Tetragonal MnHgS2 from first principles

This crystal was built from CdHgS2 (P-4m2; itself made from CdS by substitution) by replacing Cd by Mn.

PBE: plane-wave DFT (our DFT code), gave the structure
PET-OMat-S: machine-learned potential, relaxed for itself
RPBE: plane-wave DFT (GPAW), relaxed for itself

Computing times, on virtual CPUs of a shared Intel Xeon (Granite Rapids) server
Method | k-points | One run
PBE (our DFT code) | 8×8×6 | 2.3 min on 1 CPU
RPBE (GPAW) | 8×8×6 | not given
HSE06 (VASP) | 5×5×3 | not given
PET-OMat-S | n/a | under 1 s on 1 CPU
One run is the wall time to compute the 4-atom cell from scratch, at fixed geometry with those k-points, plus any analysis of its bands, orbitals and charges, which differs between methods.

The density of states is a broadened average over interpolated bands, and can be 20% or more from the value at the Fermi level itself. The orbitals' densities at the program's own Fermi level add up to more than the PBE density of states. Two such values in three are over 10% too low, and some by half. The formation energy's elemental references include antiferromagnetic fcc Mn and the S8 molecule. Bulk MnHgS2 was computed with parallel spins. At its relaxed geometry under PBE, the lower of two antiparallel starts ends about 145 meV per magnetic atom lower, so the moment, gap and stability given are not the ground state's.

data_MnHgS2
_symmetry_space_group_name_H-M 'P-4m2'
_symmetry_Int_Tables_number 115
_cell_length_a 4.101
_cell_length_b 4.101
_cell_length_c 5.766
_cell_angle_alpha 90
_cell_angle_beta 90
_cell_angle_gamma 90
loop_
_atom_site_label
_atom_site_fract_x
_atom_site_fract_y
_atom_site_fract_z
S1 0.5 0 0.225
Mn1 0 0 0
Hg1 0.5 0.5 0.5

Formation energy (eV/atom): PBE gives −0.350, PET-OMat-S gives −0.342
Spin moment per atom (μB): PBE gives 1.25, RPBE gives 1.25
Volume per atom (Å³): PBE gives 24.24, PET-OMat-S gives 24.34, RPBE gives 25.39
Bulk modulus (GPa): PBE gives 56, PET-OMat-S gives 54
Density of states at E_F (states/eV per atom): PBE gives 0.04, RPBE gives 0.02
Shear modulus (GPa): PBE gives 16, PET-OMat-S gives 15

It has no band gap in PBE, and the states at the Fermi level are mainly S p and Mn d. Local-orbital PBE in the program SIESTA disagrees on the formation energy, giving −0.563 eV/atom.

At 0 K, PBE finds no imaginary vibration at the zone centre.